Crystal record: Ti4CrNi3 (P4/mmm)

The starting structure is a calculated one from the Alexandria database (agm005980088).

We optimised the atoms and lattice with plane-wave PBEsol in GPAW, keeping the symmetry. For comparison we relaxed it with the machine-learned potential PET-OMat-S.

Computing times, on virtual CPUs of a shared Intel Xeon server
Method | k-points | One run
PBEsol (GPAW) | 13×13×3 | 2.5 min on 8 CPUs
r2SCAN (VASP) | 13×13×3 | not given
MVS (VASP) | 13×13×3 | not given
RPA@r2SCAN (VASP) | n/a | not given
PET-OMat-S | n/a | under 1 s on 1 CPU
One run is the wall time to compute the 8-atom cell from scratch, at fixed geometry with those k-points, plus any analysis of its bands, orbitals and charges, which differs between methods. The RPA's time for a cell covers about twenty starts of its program, on the primitive cell and several k-meshes, which count as one run.

A machine-learned potential finds that this structure, once disturbed, distorts and gains at least 5 meV per atom. The properties listed below are for a state with no moment on Cr or Ni. The density of states is a broadened average over interpolated bands, and can be 20% or more from the value at the Fermi level itself.

The crystal is tetragonal (P4/mmm). Its primitive cell in fractional coordinates:
a, b, c = 2.972, 2.972, 11.924 Å; α, β, γ = 90°, 90°, 90°
Ti 0 0 0.1212
Ti 0 0 0.8788
Ti 0 0 0.3751
Ti 0 0 0.6249
Cr 0.5 0.5 0
Ni 0.5 0.5 0.5
Ni 0.5 0.5 0.251
Ni 0.5 0.5 0.749

Property | PBEsol | PET-OMat-S
Formation energy (eV/atom) | n/a | −0.291
Volume per atom (Å³) | 13.16 | 13.65
Bulk modulus (GPa) | n/a | 149
Density of states at E_F (states/eV per atom) | 1.22 | n/a

It has no band gap in PBEsol, and the states at the Fermi level are mainly Ti d and Ni d.

At 0 K, PET-OMat-S finds it unstable, with imaginary vibration in a supercell of 32 atoms (down to 80i cm⁻¹). The RPA's numerical error is about 5 meV per atom in a crystal with a clear gap and 15 in one without, or at times three times that, so it doesn't resolve smaller differences. Its formation energies count from magnetic elements whose own energies can be 0.1 to 0.2 eV per atom off. In RPA@r2SCAN (VASP), at the PBEsol geometry and so with some strain energy, this crystal's formation energy from the elements is −0.245 eV/atom.